Crystal record: BaCuFeAs2 (F222)

This crystal was derived from BaAgFeAs2 (I-4m2; itself made from BaFe2As2 by substitution) by replacing Ag by Cu.

Method
VASP relaxed the cell in PBE, with PBE PAW potentials (Fe, Cu, As, Ba_sv), a 500 eV cutoff, Gaussian smearing of 0.1 eV. A copy was also relaxed with the machine-learned potential PET-OMat-S.

Computing times, on virtual CPUs of a shared server
Method | k-points | One run
PBE (VASP) | 6×6×6 | 3.3 min on 12 CPUs
PET-OMat-S | n/a | under 1 s on 1 CPU
One run is the wall time to compute the 10-atom cell from scratch, at fixed geometry with those k-points, plus any analysis of its bands, orbitals and charges, which differs between methods.

To within 0.02 Å, the relaxed crystal has the higher symmetry I-4m2. In a test of crystals so near a higher symmetry, about one in twenty had stopped over 1 meV per atom short of its minimum. The density of states is a broadened average over interpolated bands, and can be 20% or more from the value at the Fermi level itself. Bulk BaCuFeAs2 was computed with one antiparallel order, which can lower its symmetry. At its relaxed geometry under PBE, the parallel order ends about 270 meV per magnetic atom higher, and no other order was tried.

Structure
Orthorhombic, F222 (No. 22), with a = 5.807 Å, b = 5.813 Å, c = 12.723 Å
Fe 4c (1/4, 1/4, 1/4)
As 8g (0, 0, 0.3543)
Cu 4d (1/4, 1/4, 3/4)
Ba 4a (0, 0, 0)

Stability
At 0 K, PET-OMat-S finds no imaginary vibration in a supercell of 80 atoms.

Properties
Method | Formation energy (eV/atom) | Volume per atom (Å³) | Bulk modulus (GPa) | Density of states within 0.4 eV of E_F (states/eV per atom)
PBE | −0.546 | 21.47 | n/a | 0.43
PET-OMat-S | −0.482 | 21.14 | 48 | n/a

It has no band gap in PBE.